Relaxed structures: VZn3

In VZn3, one V atom in 8 was replaced by Ti, Cr or Nb. All runs used one cell of 32 atoms, in which the atoms and the lattice relaxed.

Ti substituting for V in VZn3 (Pm-3m), 1 in 8, relaxed in PBEsol (VASP):
{"group": "Pm-3m", "cell": {"a": 7.554}, "sites": [["Ti", "1a", 0, 0, 0], ["V", "1b", 0.5, 0.5, 0.5], ["V", "3c", 0, 0.5, 0.5], ["V", "3d", 0, 0, 0.5], ["Zn", "12i", 0, 0.2525, 0.2525], ["Zn", "12j", 0.2504, 0.2504, 0.5]]}

Cr substituting for V in VZn3 (Pm-3m), 1 in 8, spin-polarized, relaxed in PBEsol (VASP):
{"group": "Pm-3m", "cell": {"a": 7.52}, "sites": [["Cr", "1a", 0, 0, 0], ["V", "1b", 0.5, 0.5, 0.5], ["V", "3c", 0, 0.5, 0.5], ["V", "3d", 0, 0, 0.5], ["Zn", "12i", 0, 0.2489, 0.2489], ["Zn", "12j", 0.2499, 0.2499, 0.5]]}

Nb substituting for V in VZn3 (Pm-3m), 1 in 8, relaxed in PBEsol (VASP):
{"group": "Pm-3m", "cell": {"a": 7.563}, "sites": [["Nb", "1a", 0, 0, 0], ["V", "1b", 0.5, 0.5, 0.5], ["V", "3c", 0, 0.5, 0.5], ["V", "3d", 0, 0, 0.5], ["Zn", "12i", 0, 0.2537, 0.2537], ["Zn", "12j", 0.2507, 0.2507, 0.5]]}
